Relaxed structures: Pd8Cu2In

Films of Pd8Cu2In were cut with (001) or (100) faces. Each has the bulk's composition, and bare surfaces. Indices refer to the conventional cell of the ordered crystal (C2/m). The in-plane lattice was held at the bulk's, and all atoms relaxed.

Pd8Cu2In (C2/m), relaxed in PBEsol:
{"group": "C2/m", "cell": {"a": 13.783, "b": 3.901, "c": 6.161, "beta": 106.77}, "sites": [["Cu", "4i", 0.2275, 0.5, 0.6378], ["In", "2a", 0, 0, 0], ["Pd", "4i", 0.0484, 0.5, 0.7259], ["Pd", "4i", 0.0972, 0, 0.4634], ["Pd", "4i", 0.1429, 0.5, 0.1991], ["Pd", "4i", 0.1838, 0, 0.9149]]}

The (001) surface of Pd8Cu2In (C2/m), 11.8 Å film, relaxed in r2SCAN:
22
Lattice="7.1978 -0.0088 0 -1.0722 3.7884 0 0 0 24.3668" pbc="T T F"
Pd 2.215 0.627 6.598
Cu 4.738 1.341 7.218
Pd 0.075 2.067 7.542
Pd 2.758 2.827 8.034
Pd 5.273 3.538 8.613
In 1.7 0.481 9.224
Pd 4.313 1.221 9.734
Pd -0.392 1.935 10.384
Pd 2.284 2.692 10.846
Cu 4.833 3.414 11.352
Pd 1.207 0.342 11.968
Pd 3.948 1.117 12.399
Cu 6.447 1.825 13.014
Pd 1.799 2.555 13.52
Pd 4.474 3.312 13.983
Pd 0.842 0.238 14.633
In 3.455 0.978 15.142
Pd 6.007 1.7 15.754
Pd 1.324 2.421 16.333
Pd 4.007 3.18 16.825
Cu 0.417 0.118 17.149
Pd 2.939 0.832 17.769

The (001) surface of Pd8Cu2In (C2/m), 11.8 Å film, relaxed in PBEsol:
22
Lattice="7.1621 -0.0003 0 -1.0624 3.7539 0 0 0 24.3668" pbc="T T F"
Pd 2.231 0.631 6.635
Cu 4.742 1.342 7.252
Pd 0.104 2.057 7.578
Pd 2.766 2.81 8.068
Pd 5.264 3.517 8.648
In 1.707 0.483 9.244
Pd 4.307 1.219 9.759
Pd -0.376 1.921 10.393
Pd 2.285 2.674 10.861
Cu 4.818 3.391 11.361
Pd 1.209 0.342 11.967
Pd 3.922 1.11 12.4
Cu 6.412 1.815 13.006
Pd 1.784 2.532 13.506
Pd 4.445 3.285 13.974
Pd 0.824 0.233 14.608
In 3.423 0.969 15.123
Pd 5.966 1.689 15.718
Pd 1.302 2.396 16.299
Pd 3.964 3.149 16.788
Cu 0.388 0.11 17.114
Pd 2.9 0.821 17.732

The (100) surface of Pd8Cu2In (C2/m), 13.2 Å film, relaxed in r2SCAN:
22
Lattice="3.9372 0 0 0 6.2228 0 0 0 25.6031" pbc="T T F"
Cu 0 5.128 6.75
Pd 1.969 0.67 7.029
Pd 0 2.583 7.542
Pd 1.969 4.445 8.229
Pd 0 0.121 8.934
In 1.969 1.97 9.441
Pd 0 3.873 10.106
Pd 1.969 5.733 10.831
Pd 0 1.345 11.418
Pd 1.969 3.247 11.9
Cu 0 5.155 12.484
Cu 1.969 0.87 13.119
Pd 0 2.778 13.703
Pd 1.969 4.68 14.185
Pd 0 0.292 14.772
Pd 1.969 2.152 15.498
In 0 4.055 16.162
Pd 1.969 5.903 16.669
Pd 0 1.58 17.374
Pd 1.969 3.442 18.061
Pd 0 5.354 18.574
Cu 1.969 0.897 18.853

The (100) surface of Pd8Cu2In (C2/m), 13.2 Å film, relaxed in PBEsol:
22
Lattice="3.9014 0 0 0 6.1604 0 0 0 25.6031" pbc="T T F"
Cu 0 5.102 6.747
Pd 1.951 0.693 7.058
Pd 0 2.579 7.563
Pd 1.951 4.423 8.239
Pd 0 0.13 8.936
In 1.951 1.973 9.459
Pd 0 3.856 10.115
Pd 1.951 5.684 10.824
Pd 0 1.341 11.411
Pd 1.951 3.229 11.909
Cu 0 5.108 12.489
Cu 1.951 0.857 13.114
Pd 0 2.736 13.694
Pd 1.951 4.623 14.192
Pd 0 0.28 14.779
Pd 1.951 2.109 15.488
In 0 3.991 16.144
Pd 1.951 5.834 16.667
Pd 0 1.541 17.364
Pd 1.951 3.386 18.04
Pd 0 5.272 18.545
Cu 1.951 0.862 18.857
